Relaxed structures: Ca2ZnO3

In Ca2ZnO3, one O atom in 24 (4-fold site) was replaced by P, S or Br. All runs used one cell of 48 atoms, in which the atoms and the lattice relaxed.

Ca2ZnO3 (Cmc21), relaxed in r2SCAN (our DFT code):
{"group": "Cmc2_1", "cell": {"a": 11.246, "b": 6.483, "c": 4.831}, "sites": [["Ca", "8b", 0.1601, 0.1772, 0.9994], ["O", "4a", 0, 0.3683, 0.9483], ["O", "8b", 0.1536, 0.1767, 0.4898], ["Zn", "4a", 0, 0.3382, 0.5293]]}

Ca2ZnO3 (Cmc21), relaxed in vdW-DF3-opt2 (Quantum ESPRESSO):
{"group": "Cmc2_1", "cell": {"a": 11.259, "b": 6.493, "c": 4.826}, "sites": [["Ca", "8b", 0.1603, 0.1772, 0.9991], ["O", "4a", 0, 0.3674, 0.9514], ["O", "8b", 0.1547, 0.1751, 0.4898], ["Zn", "4a", 0, 0.3368, 0.5268]]}

P substituting for O (4-fold site) in Ca2ZnO3 (Cmc21), 1 in 24, spin-polarized, relaxed in r2SCAN (our DFT code) (doubtful: the result may have an error that comes from the set-up or the analysis):
48
Lattice="0 6.6599 4.7771 0 -6.7126 4.8485 11.1558 0 0" pbc="T T T"
O 5.578 -0.793 2.017
O 0 2.486 2.155
O 3.84 2.161 2.33
O 7.316 2.161 2.33
Ca 3.81 -2.115 2.423
Ca 7.346 -2.115 2.423
O 1.709 -1.162 2.382
O 9.447 -1.162 2.382
Zn 5.578 1.127 2.383
Ca 1.763 1.151 2.391
Ca 9.393 1.151 2.391
Zn 0 -2.274 2.584
O 5.578 -5.804 4.498
O 0 4.197 4.548
O 0 -2.456 4.616
P 5.578 0.56 4.727
O 3.8 4.56 4.748
O 7.355 4.56 4.748
O 1.663 -5.548 4.793
O 9.492 -5.548 4.793
Ca 3.746 -4.602 4.783
Ca 7.41 -4.602 4.783
O 3.797 -2.373 4.826
O 7.359 -2.373 4.826
Ca 1.805 -1.166 4.817
Ca 9.351 -1.166 4.817
O 1.646 1.155 4.757
O 9.51 1.155 4.757
Ca 3.582 2.314 4.814
Ca 7.574 2.314 4.814
Ca 1.745 5.537 4.784
Ca 9.41 5.537 4.784
Zn 5.578 5.621 4.758
Zn 0 2.294 4.945
Zn 0 -4.384 4.973
Zn 5.578 -1.601 5.098
O 0 2.475 6.988
Ca 3.71 -2.248 7.243
Ca 7.446 -2.248 7.243
O 1.685 -1.178 7.18
O 9.47 -1.178 7.18
O 5.578 -1.056 7.181
Zn 5.578 1.025 7.244
Ca 1.755 1.136 7.206
Ca 9.4 1.136 7.206
O 3.811 2.197 7.152
O 7.345 2.197 7.152
Zn 0 -2.307 7.348

P substituting for O (4-fold site) in Ca2ZnO3 (Cmc21), 1 in 24, spin-polarized, relaxed in PBEsol (our DFT code) (doubtful: the result may have an error that comes from the set-up or the analysis):
48
Lattice="0 6.6343 4.7551 0 -6.6753 4.8102 11.1198 0 0" pbc="T T T"
O 5.56 -0.781 2.007
O 0 2.475 2.152
O 3.827 2.156 2.327
O 7.293 2.156 2.327
Ca 3.794 -2.095 2.402
Ca 7.326 -2.095 2.402
O 1.708 -1.145 2.365
O 9.411 -1.145 2.365
Zn 5.56 1.127 2.42
Ca 1.758 1.153 2.378
Ca 9.362 1.153 2.378
Zn 0 -2.25 2.557
O 5.56 -5.777 4.427
O 0 4.186 4.533
O 0 -2.438 4.592
Ca 3.741 -4.585 4.746
Ca 7.379 -4.585 4.746
P 5.56 0.554 4.739
O 1.649 1.15 4.729
O 9.471 1.15 4.729
O 3.786 4.542 4.722
O 7.333 4.542 4.722
Zn 5.56 5.596 4.728
O 1.666 -5.522 4.759
O 9.453 -5.522 4.759
O 3.774 -2.365 4.788
O 7.346 -2.365 4.788
Ca 1.797 -1.158 4.785
Ca 9.323 -1.158 4.785
Ca 3.576 2.305 4.794
Ca 7.544 2.305 4.794
Ca 1.74 5.513 4.759
Ca 9.38 5.513 4.759
Zn 0 -4.366 4.93
Zn 0 2.281 4.91
Zn 5.56 -1.618 5.039
O 0 2.472 6.956
O 1.687 -1.159 7.134
O 9.433 -1.159 7.134
O 5.56 -1.049 7.122
O 3.779 2.214 7.111
O 7.341 2.214 7.111
Ca 3.699 -2.226 7.192
Ca 7.421 -2.226 7.192
Zn 5.56 1.044 7.167
Ca 1.748 1.144 7.162
Ca 9.372 1.144 7.162
Zn 0 -2.279 7.294

P substituting for O (4-fold site) in Ca2ZnO3 (Cmc21), 1 in 24, spin-polarized, relaxed in HSE06 (our DFT code) (doubtful: the result may have an error that comes from the set-up or the analysis):
48
Lattice="0 6.6448 4.7907 0 -6.7065 4.875 11.2034 0 0" pbc="T T T"
O 5.602 -0.814 2.048
O 0 2.466 2.157
Zn 5.602 1.134 2.327
O 3.846 2.161 2.322
O 7.358 2.161 2.322
Ca 3.825 -2.117 2.438
Ca 7.379 -2.117 2.438
O 1.719 -1.168 2.391
O 9.484 -1.168 2.391
Ca 1.774 1.147 2.4
Ca 9.429 1.147 2.4
Zn 0 -2.278 2.604
O 5.602 -5.783 4.576
O 0 -2.45 4.632
O 0 4.196 4.56
P 5.602 0.57 4.701
O 1.674 -5.544 4.812
O 9.53 -5.544 4.812
Ca 3.752 -4.59 4.807
Ca 7.451 -4.59 4.807
O 3.814 -2.366 4.848
O 7.389 -2.366 4.848
Ca 1.813 -1.171 4.838
Ca 9.39 -1.171 4.838
O 1.659 1.154 4.772
O 9.544 1.154 4.772
Ca 3.599 2.303 4.83
Ca 7.605 2.303 4.83
O 3.812 4.548 4.762
O 7.391 4.548 4.762
Ca 1.755 5.522 4.8
Ca 9.449 5.522 4.8
Zn 5.602 5.604 4.797
Zn 0 -4.384 5.006
Zn 0 2.284 4.971
Zn 5.602 -1.59 5.137
O 0 2.449 7.01
O 1.696 -1.188 7.207
O 9.507 -1.188 7.207
O 5.602 -1.054 7.209
Ca 1.766 1.124 7.234
Ca 9.438 1.124 7.234
O 3.835 2.17 7.177
O 7.369 2.17 7.177
Ca 3.73 -2.244 7.278
Ca 7.473 -2.244 7.278
Zn 5.602 1.013 7.314
Zn 0 -2.313 7.39

S substituting for O (4-fold site) in Ca2ZnO3 (Cmc21), 1 in 24, relaxed in r2SCAN (our DFT code) (doubtful: the result may have an error that comes from the set-up or the analysis):
48
Lattice="0 6.6222 4.7966 0 -6.6607 4.848 11.212 0 0" pbc="T T T"
O 5.606 -0.835 2.013
O 0 2.466 2.161
O 3.856 2.134 2.338
O 7.356 2.134 2.338
Ca 3.824 -2.105 2.411
Ca 7.388 -2.105 2.411
O 1.713 -1.156 2.38
O 9.499 -1.156 2.38
Zn 5.606 1.079 2.426
Ca 1.775 1.15 2.389
Ca 9.437 1.15 2.389
Zn 0 -2.256 2.573
O 5.606 -5.758 4.491
O 0 -2.446 4.604
O 0 4.173 4.562
O 1.683 -5.492 4.796
O 9.529 -5.492 4.796
Ca 3.782 -4.544 4.787
Ca 7.43 -4.544 4.787
O 3.841 -2.273 4.817
O 7.371 -2.273 4.817
Ca 1.796 -1.166 4.822
Ca 9.416 -1.166 4.822
S 5.606 0.677 4.765
O 1.665 1.146 4.764
O 9.547 1.146 4.764
Ca 3.598 2.295 4.833
Ca 7.614 2.295 4.833
O 3.804 4.524 4.756
O 7.408 4.524 4.756
Ca 1.754 5.501 4.801
Ca 9.458 5.501 4.801
Zn 5.606 5.581 4.785
Zn 0 -4.362 4.981
Zn 0 2.268 4.955
Zn 5.606 -1.51 5.151
O 0 2.458 6.989
O 1.691 -1.168 7.189
O 9.521 -1.168 7.189
O 5.606 -1.081 7.188
Ca 1.764 1.143 7.231
Ca 9.448 1.143 7.231
O 3.809 2.19 7.174
O 7.403 2.19 7.174
Ca 3.73 -2.23 7.263
Ca 7.482 -2.23 7.263
Zn 5.606 1.015 7.259
Zn 0 -2.28 7.369

S substituting for O (4-fold site) in Ca2ZnO3 (Cmc21), 1 in 24, relaxed in PBEsol (our DFT code) (doubtful: the result may have an error that comes from the set-up or the analysis):
48
Lattice="0 6.5913 4.7694 0 -6.6282 4.8185 11.1682 0 0" pbc="T T T"
O 5.584 -0.831 2.011
O 0 2.453 2.156
O 3.836 2.13 2.328
O 7.332 2.13 2.328
Ca 3.808 -2.093 2.395
Ca 7.36 -2.093 2.395
O 1.712 -1.143 2.365
O 9.456 -1.143 2.365
Ca 1.768 1.149 2.375
Zn 5.584 1.083 2.419
Ca 9.4 1.149 2.375
Zn 0 -2.235 2.55
O 5.584 -5.731 4.465
O 0 4.155 4.543
O 0 -2.433 4.583
S 5.584 0.669 4.744
O 1.666 1.135 4.736
O 9.502 1.135 4.736
O 3.783 4.497 4.73
O 7.385 4.497 4.73
O 1.684 -5.471 4.767
O 9.484 -5.471 4.767
Ca 3.77 -4.525 4.759
Ca 7.398 -4.525 4.759
O 3.818 -2.268 4.785
O 7.35 -2.268 4.785
Ca 1.788 -1.163 4.794
Ca 9.38 -1.163 4.794
Ca 3.588 2.28 4.805
Ca 7.581 2.28 4.805
Ca 1.747 5.472 4.773
Zn 5.584 5.547 4.756
Ca 9.421 5.472 4.773
Zn 0 -4.349 4.945
Zn 0 2.249 4.92
Zn 5.584 -1.516 5.107
O 0 2.447 6.955
O 1.692 -1.155 7.146
O 9.477 -1.155 7.146
O 5.584 -1.073 7.146
O 3.787 2.188 7.13
O 7.381 2.188 7.13
Ca 3.717 -2.214 7.22
Ca 7.451 -2.214 7.22
Zn 5.584 1.022 7.206
Ca 1.757 1.142 7.189
Ca 9.411 1.142 7.189
Zn 0 -2.259 7.319

S substituting for O (4-fold site) in Ca2ZnO3 (Cmc21), 1 in 24, relaxed in HSE06 (our DFT code) (doubtful: the result may have an error that comes from the set-up or the analysis):
48
Lattice="0 6.6163 4.817 0 -6.653 4.8662 11.2477 0 0" pbc="T T T"
O 5.624 -0.845 2.03
O 0 2.452 2.166
O 3.865 2.131 2.341
O 7.383 2.131 2.341
Ca 3.834 -2.104 2.422
Ca 7.414 -2.104 2.422
O 1.721 -1.157 2.386
O 9.526 -1.157 2.386
Ca 1.784 1.149 2.399
Zn 5.624 1.08 2.437
Ca 9.464 1.149 2.399
Zn 0 -2.258 2.59
O 5.624 -5.743 4.51
O 0 -2.435 4.618
O 0 4.179 4.578
O 1.692 -5.485 4.81
O 9.555 -5.485 4.81
Ca 3.792 -4.536 4.804
Ca 7.455 -4.536 4.804
O 3.855 -2.268 4.831
O 7.392 -2.268 4.831
Ca 1.803 -1.165 4.842
Ca 9.444 -1.165 4.842
S 5.624 0.701 4.783
O 1.674 1.149 4.779
O 9.574 1.149 4.779
O 3.815 4.522 4.773
O 7.433 4.522 4.773
Ca 1.762 5.495 4.823
Ca 9.485 5.495 4.823
Zn 5.624 5.579 4.824
Ca 3.605 2.295 4.858
Ca 7.643 2.295 4.858
Zn 0 -4.357 5.008
Zn 0 2.266 4.982
Zn 5.624 -1.494 5.17
O 0 2.444 7.013
O 1.702 -1.172 7.213
O 9.546 -1.172 7.213
O 5.624 -1.082 7.201
O 3.816 2.186 7.202
O 7.432 2.186 7.202
Ca 3.746 -2.225 7.292
Ca 7.501 -2.225 7.292
Zn 5.624 1.015 7.296
Ca 1.77 1.14 7.263
Ca 9.477 1.14 7.263
Zn 0 -2.28 7.407

Br substituting for O (4-fold site) in Ca2ZnO3 (Cmc21), 1 in 24, relaxed in r2SCAN (our DFT code):
48
Lattice="0 6.5954 4.7929 0 -6.654 4.8712 11.3415 0 0" pbc="T T T"
O 5.671 -0.863 2.023
Zn 5.671 1.129 2.046
O 0 2.456 2.16
Ca 3.866 -2.096 2.419
Ca 7.476 -2.096 2.419
O 1.736 -1.16 2.386
O 9.606 -1.16 2.386
Ca 1.779 1.151 2.39
Ca 9.562 1.151 2.39
O 3.877 2.13 2.353
O 7.465 2.13 2.353
Zn 0 -2.254 2.572
O 0 -2.453 4.601
Br 5.671 0.554 4.646
O 0 4.165 4.568
O 5.671 -5.715 4.708
O 1.702 -5.477 4.814
O 9.639 -5.477 4.814
Ca 3.774 -4.506 4.809
Ca 7.567 -4.506 4.809
O 3.816 -2.234 4.834
O 7.525 -2.234 4.834
Ca 1.774 -1.167 4.834
Ca 9.567 -1.167 4.834
O 1.696 1.154 4.774
O 9.646 1.154 4.774
Ca 3.617 2.291 4.822
Ca 7.725 2.291 4.822
O 3.831 4.501 4.762
O 7.51 4.501 4.762
Ca 1.76 5.481 4.809
Zn 5.671 5.508 4.802
Ca 9.582 5.481 4.809
Zn 0 -4.362 5.004
Zn 0 2.257 4.963
Zn 5.671 -1.831 5.225
O 0 2.426 6.989
O 1.704 -1.172 7.213
O 9.637 -1.172 7.213
O 5.671 -1.036 7.209
Ca 1.776 1.13 7.247
Ca 9.566 1.13 7.247
O 3.903 2.119 7.176
O 7.439 2.119 7.176
Ca 3.754 -2.201 7.302
Ca 7.587 -2.201 7.302
Zn 0 -2.281 7.4
Zn 5.671 1.015 7.431

Br substituting for O (4-fold site) in Ca2ZnO3 (Cmc21), 1 in 24, relaxed in PBEsol (our DFT code):
48
Lattice="0 6.566 4.7659 0 -6.6222 4.8408 11.2942 0 0" pbc="T T T"
O 5.647 -0.858 2.025
Zn 5.647 1.135 2.045
O 0 2.443 2.155
O 3.854 2.129 2.343
O 7.44 2.129 2.343
Ca 3.849 -2.084 2.402
Ca 7.445 -2.084 2.402
O 1.736 -1.147 2.372
O 9.558 -1.147 2.372
Ca 1.772 1.15 2.376
Ca 9.522 1.15 2.376
Zn 0 -2.234 2.549
O 0 4.146 4.548
O 0 -2.44 4.58
Br 5.647 0.55 4.62
O 5.647 -5.689 4.679
O 1.696 1.141 4.746
O 9.598 1.141 4.746
O 3.808 4.477 4.736
O 7.486 4.477 4.736
O 1.703 -5.457 4.784
O 9.592 -5.457 4.784
Ca 3.761 -4.49 4.78
Ca 7.533 -4.49 4.78
O 3.798 -2.231 4.802
O 7.496 -2.231 4.802
Ca 1.767 -1.165 4.805
Ca 9.527 -1.165 4.805
Ca 3.603 2.279 4.795
Ca 7.691 2.279 4.795
Ca 1.751 5.453 4.782
Zn 5.647 5.477 4.774
Ca 9.543 5.453 4.782
Zn 0 2.237 4.928
Zn 0 -4.351 4.967
Zn 5.647 -1.822 5.18
O 0 2.415 6.955
O 3.878 2.118 7.132
O 7.416 2.118 7.132
O 1.704 -1.16 7.168
O 9.59 -1.16 7.168
O 5.647 -1.027 7.164
Ca 1.768 1.128 7.204
Ca 9.527 1.128 7.204
Zn 0 -2.261 7.349
Ca 3.742 -2.185 7.259
Ca 7.552 -2.185 7.259
Zn 5.647 1.024 7.373

Br substituting for O (4-fold site) in Ca2ZnO3 (Cmc21), 1 in 24, relaxed in vdW-DF3-opt2 (Quantum ESPRESSO):
48
Lattice="0 6.6035 4.791 0 -6.6577 4.8631 11.3582 0 0" pbc="T T T"
O 5.679 -0.872 2.036
Zn 5.679 1.137 2.055
O 0 2.454 2.174
Ca 3.865 -2.098 2.411
Ca 7.493 -2.098 2.411
O 1.75 -1.146 2.383
O 9.608 -1.146 2.383
Ca 1.784 1.157 2.388
Ca 9.574 1.157 2.388
O 3.869 2.147 2.356
O 7.489 2.147 2.356
Zn 0 -2.243 2.557
O 0 -2.443 4.611
O 0 4.178 4.578
O 5.679 -5.711 4.707
Br 5.679 0.547 4.653
O 1.716 -5.488 4.807
O 9.642 -5.488 4.807
Ca 3.777 -4.514 4.803
Ca 7.581 -4.514 4.803
O 3.806 -2.245 4.824
O 7.552 -2.245 4.824
Ca 1.779 -1.164 4.827
Ca 9.58 -1.164 4.827
O 1.71 1.148 4.77
O 9.648 1.148 4.77
Ca 3.627 2.29 4.815
Ca 7.732 2.29 4.815
O 3.817 4.497 4.761
O 7.541 4.497 4.761
Ca 1.762 5.488 4.805
Zn 5.679 5.505 4.79
Ca 9.596 5.488 4.805
Zn 0 2.254 4.947
Zn 0 -4.37 4.985
Zn 5.679 -1.864 5.195
O 0 2.428 6.998
O 1.719 -1.156 7.203
O 9.64 -1.156 7.203
O 5.679 -1.042 7.215
Ca 1.78 1.138 7.238
Ca 9.578 1.138 7.238
O 3.891 2.138 7.169
O 7.467 2.138 7.169
Ca 3.758 -2.194 7.293
Ca 7.601 -2.194 7.293
Zn 0 -2.269 7.379
Zn 5.679 1.029 7.412

Br substituting for O (4-fold site) in Ca2ZnO3 (Cmc21), 1 in 24, relaxed in HSE06 (our DFT code):
48
Lattice="0 6.5958 4.8156 0 -6.6518 4.8906 11.371 0 0" pbc="T T T"
O 5.686 -0.871 2.04
Zn 5.686 1.134 2.054
O 0 2.445 2.167
Ca 3.872 -2.096 2.432
Ca 7.499 -2.096 2.432
O 1.737 -1.161 2.392
O 9.634 -1.161 2.392
Ca 1.785 1.15 2.402
Ca 9.586 1.15 2.402
O 3.873 2.13 2.36
O 7.498 2.13 2.36
Zn 0 -2.259 2.593
O 0 -2.441 4.619
O 0 4.175 4.588
O 5.686 -5.702 4.729
Br 5.686 0.58 4.654
O 1.704 -5.476 4.829
O 9.667 -5.476 4.829
Ca 3.778 -4.501 4.828
Ca 7.593 -4.501 4.828
O 3.827 -2.235 4.845
O 7.544 -2.235 4.845
O 1.698 1.156 4.794
O 9.673 1.156 4.794
Ca 3.618 2.293 4.85
Ca 7.753 2.293 4.85
O 3.838 4.5 4.781
O 7.533 4.5 4.781
Ca 1.767 5.481 4.833
Zn 5.686 5.513 4.846
Ca 9.604 5.481 4.833
Ca 1.784 -1.167 4.857
Ca 9.587 -1.167 4.857
Zn 0 -4.357 5.033
Zn 0 2.26 4.996
Zn 5.686 -1.798 5.251
O 0 2.416 7.02
O 1.709 -1.176 7.24
O 9.662 -1.176 7.24
O 5.686 -1.041 7.214
O 3.901 2.118 7.205
O 7.47 2.118 7.205
Ca 3.766 -2.201 7.335
Ca 7.605 -2.201 7.335
Ca 1.78 1.126 7.282
Ca 9.591 1.126 7.282
Zn 0 -2.285 7.442
Zn 5.686 1.016 7.467
